BaSrAl8 (Cmmm)

The starting structure is that of SrAl4 (I4/mmm), with 1/2 of the Sr replaced by Ba in one ordered arrangement.

Method
We optimised the atoms and lattice with plane-wave PBE in VASP, keeping the symmetry. For comparison we relaxed it with the machine-learned potential MACE-MPA-0.

Computing times, on virtual CPUs of a shared server
Method | k-points | One run
PBE (VASP) | 6×6×5 | not given
r2SCAN (GPAW) | 6×6×5 | 6.2 min on 4 CPUs
HSE06 (VASP) | 3×3×3 | not given
MACE-MPA-0 | n/a | under 1 s on 1 CPU
One run is the wall time to compute the 10-atom cell from scratch, at fixed geometry with those k-points, plus any analysis of its bands, orbitals and charges, which differs between methods.

Properties
Property | Method and value
Formation energy (eV/atom) | PBE gives −0.234, MACE-MPA-0 gives −0.234
Volume per atom (Å³) | PBE gives 23.10, MACE-MPA-0 gives 22.94
Bulk modulus (GPa) | MACE-MPA-0 gives 55
Highest TO phonon at Γ (cm⁻¹) | MACE-MPA-0 gives 321

It has no band gap in PBE.

Stability
At 0 K, local-orbital PBEsol in the program SIESTA finds no imaginary vibration at the zone centre.

Structure
The crystal is orthorhombic (Cmmm). Its primitive cell in POSCAR format:
BaSrAl8
1.0
3.1865 -5.6551 0
3.1865 5.6551 0
0 0 6.4093
Al Sr Ba
8 1 1
Direct
0 0.5 0.7485
0.5 0 0.7485
0.3823 0.6177 0
0.6177 0.3823 0
0.5 0 0.2515
0 0.5 0.2515
0.8824 0.1176 0.5
0.1176 0.8824 0.5
0.5 0.5 0.5
0 0 0